Relaxed structures: SiCo

Films of SiCo with (110) faces were cut to different thicknesses. Each has the bulk's composition, and bare surfaces. The in-plane lattice was held at the bulk's, and all atoms relaxed.

The (110) surface of SiCo (Pm-3m), 5.9 Å film, spin-polarized, relaxed in PBE:
6
Lattice="2.7848 0 0 0 3.9383 0 0 0 16.9372" pbc="T T F"
Si 0 1.969 6.412
Co 1.392 0 6.621
Si 0 0 8.469
Co 1.392 1.969 8.469
Co 1.392 0 10.316
Si 0 1.969 10.525

The (110) surface of SiCo (Pm-3m), 9.8 Å film, spin-polarized, relaxed in PBE:
10
Lattice="2.7848 0 0 0 3.9383 0 0 0 20.8744" pbc="T T F"
Si 0 1.969 6.406
Co 1.392 0 6.626
Si 0 0 8.445
Co 1.392 1.969 8.531
Co 1.392 0 10.437
Si 0 1.969 10.437
Co 1.392 1.969 12.343
Si 0 0 12.43
Co 1.392 0 14.249
Si 0 1.969 14.469

The (110) surface of SiCo (Pm-3m), 13.8 Å film, spin-polarized, relaxed in PBE:
14
Lattice="2.7848 0 0 0 3.9383 0 0 0 24.8115" pbc="T T F"
Si 0 1.969 6.41
Co 1.392 0 6.628
Si 0 0 8.444
Co 1.392 1.969 8.541
Si 0 1.969 10.436
Co 1.392 0 10.464
Si 0 0 12.406
Co 1.392 1.969 12.406
Co 1.392 0 14.348
Si 0 1.969 14.376
Co 1.392 1.969 16.271
Si 0 0 16.368
Co 1.392 0 18.183
Si 0 1.969 18.401

The (110) surface of SiCo (Pm-3m), 17.7 Å film, spin-polarized, relaxed in PBE:
18
Lattice="2.7848 0 0 0 3.9383 0 0 0 28.7487" pbc="T T F"
Si 0 1.969 6.401
Co 1.392 0 6.622
Si 0 0 8.437
Co 1.392 1.969 8.534
Si 0 1.969 10.434
Co 1.392 0 10.459
Si 0 0 12.406
Co 1.392 1.969 12.411
Co 1.392 0 14.374
Si 0 1.969 14.374
Si 0 0 16.343
Co 1.392 1.969 16.338
Co 1.392 0 18.29
Si 0 1.969 18.315
Co 1.392 1.969 20.215
Si 0 0 20.312
Co 1.392 0 22.127
Si 0 1.969 22.347
